Relaxed structures: Sr2RuO4

In Sr2RuO4, one Ru atom in 5 was replaced by Y or Re. All runs used one cell of 35 atoms, in which the atoms and the lattice relaxed.

Y substituting for Ru in Sr2RuO4 (I4/mmm), 1 in 5, relaxed in r2SCAN:
{"group": "I4/m", "cell": {"a": 8.765, "c": 12.844}, "sites": [["O", "4c", 0, 0.5, 0], ["O", "4e", 0, 0, 0.1737], ["O", "8h", 0.1048, 0.7822, 0], ["O", "8h", 0.1088, 0.8075, 0.5], ["O", "16i", 0.0927, 0.3029, 0.3392], ["Ru", "8h", 0.0882, 0.2999, 0.5], ["Sr", "4e", 0, 0, 0.3559], ["Sr", "16i", 0.1007, 0.3002, 0.1486], ["Y", "2a", 0, 0, 0]]}

Y substituting for Ru in Sr2RuO4 (I4/mmm), 1 in 5, relaxed in PBEsol:
{"group": "I4/m", "cell": {"a": 8.719, "c": 12.732}, "sites": [["O", "4c", 0, 0.5, 0], ["O", "4e", 0, 0, 0.1742], ["O", "8h", 0.1047, 0.7823, 0], ["O", "8h", 0.1088, 0.8075, 0.5], ["O", "16i", 0.0928, 0.303, 0.3387], ["Ru", "8h", 0.0879, 0.2997, 0.5], ["Sr", "4e", 0, 0, 0.3562], ["Sr", "16i", 0.1004, 0.3002, 0.1488], ["Y", "2a", 0, 0, 0]]}

Y substituting for Ru in Sr2RuO4 (I4/mmm), 1 in 5, relaxed in HSE06:
{"group": "I4/m", "cell": {"a": 8.696, "c": 12.915}, "sites": [["O", "4c", 0, 0.5, 0], ["O", "4e", 0, 0, 0.1742], ["O", "8h", 0.0981, 0.7794, 0], ["O", "8h", 0.1149, 0.8093, 0.5], ["O", "16i", 0.0916, 0.3028, 0.3398], ["Ru", "8h", 0.0858, 0.3048, 0.5], ["Sr", "4e", 0, 0, 0.3563], ["Sr", "16i", 0.1031, 0.2966, 0.1511], ["Y", "2a", 0, 0, 0]]}

Re substituting for Ru in Sr2RuO4 (I4/mmm), 1 in 5, spin-polarized, relaxed in r2SCAN:
{"group": "I4/m", "cell": {"a": 8.68, "c": 12.754}, "sites": [["O", "4c", 0, 0.5, 0], ["O", "4e", 0, 0, 0.1569], ["O", "8h", 0.0978, 0.7994, 0.5], ["O", "8h", 0.0983, 0.8046, 0], ["O", "16i", 0.1016, 0.3005, 0.3367], ["Re", "2a", 0, 0, 0], ["Ru", "8h", 0.1027, 0.3004, 0.5], ["Sr", "4e", 0, 0, 0.3548], ["Sr", "16i", 0.1045, 0.308, 0.1472]]}

Re substituting for Ru in Sr2RuO4 (I4/mmm), 1 in 5, spin-polarized, relaxed in PBEsol (doubtful):
{"group": "I4/m", "cell": {"a": 8.6, "c": 12.681}, "sites": [["O", "4c", 0, 0.5, 0], ["O", "4e", 0, 0, 0.1574], ["O", "8h", 0.0966, 0.8034, 0], ["O", "8h", 0.1001, 0.7989, 0.5], ["O", "16i", 0.1006, 0.3, 0.336], ["Re", "2a", 0, 0, 0], ["Ru", "8h", 0.1011, 0.3016, 0.5], ["Sr", "4e", 0, 0, 0.3553], ["Sr", "16i", 0.1055, 0.3076, 0.1478]]}
